Hexagonal RuN3O3I from first principles

RuN3O3I was built from FeN3O3Br (P63mc) by replacing Fe by Ru, then replacing Br by I.

Method
VASP relaxed the cell in HSE06+D3, with PBE PAW potentials (N, O, Ru_pv, I_GW), a 520 eV cutoff, Gaussian smearing of 0.02 eV, 25% exact exchange screened at 0.2 1/Å, and energies, forces and stresses corrected to twice the k-points along each axis by r2SCAN's change. That geometry also served for the hybrid DD-RSH-CAM+SOC (our DFT code). A copy was also relaxed with r2SCAN+D3(BJ) (our DFT code).

Computing times, on virtual CPUs of a shared AMD EPYC server
Method | k-points | One run
HSE06+D3 (VASP) | 3×3×3 | not given
r2SCAN+D3(BJ) (our DFT code) | 4×4×4 | 57 s on 1 CPU
LAK (VASP) | 4×4×4 | not given
mTASK (VASP) | 4×4×4 | not given
DD-RSH-CAM+SOC (our DFT code) | 3×3×2 | 3.6 min on 6 CPUs
One run is the wall time to compute the 16-atom cell from scratch, at fixed geometry with those k-points, plus any analysis of its bands, orbitals and charges, which differs between methods. One run of DD-RSH-CAM+SOC (our DFT code) leaves out the run for its permittivity. Semilocal runs correct the energies, forces and stresses of HSE06+D3 (VASP) for a coarse k-mesh, and a single run's time leaves them out.

A machine-learned potential finds that this structure, once disturbed, distorts and gains at least 6 meV per atom. The formation energy's elemental references include the I2 molecule. HSE06+D3 (VASP): In tests on layered crystals, this functional mostly had a layer's own lattice within 1%, but put the layers 2 to 3% too far apart. DD-RSH-CAM is a range-separated dielectric-dependent hybrid on PBE, with full exact exchange at short range and a share 1/ε∞ at long range. Its range is here the published mean, and isn't fitted. By the cell's electronic permittivity in r2SCAN, 1/ε∞ is 31.4%. The HSE06+D3 k-mesh is coarse, which can put its gap about 0.05 eV off.

Structure
The crystal is hexagonal (P63mc). Its primitive cell in extended XYZ format, in Å:
16
Lattice="7.6346 0 0 -3.8173 6.6118 0 0 0 6.81" pbc="T T T"
N -1.45 5.245 0.73
N 2.367 1.367 4.135
N 0 2.733 0.73
N 5.268 1.367 4.135
N 1.45 5.245 0.73
N 3.817 3.879 4.135
O -2.23 5.695 1.455
O 1.588 0.917 4.86
O 0 1.833 1.455
O 6.047 0.917 4.86
O 2.23 5.695 1.455
O 3.817 4.779 4.86
Ru 0 4.408 0.104
Ru 3.817 2.204 3.509
I 0 4.408 4.227
I 3.817 2.204 0.822

Properties
Property | Method and value
Band gap (eV) | HSE06+D3 gives 1.92, r2SCAN+D3(BJ) gives 1.13, DD-RSH-CAM+SOC gives 3.29
Formation energy (eV/atom) | r2SCAN+D3(BJ) gives −0.115
Volume per atom (Å³) | HSE06+D3 gives 21.48, r2SCAN+D3(BJ) gives 20.57

In HSE06+D3 the gap is direct.

Stability
At 0 K, rVV10 in our DFT code finds almost no stiffness against one strain.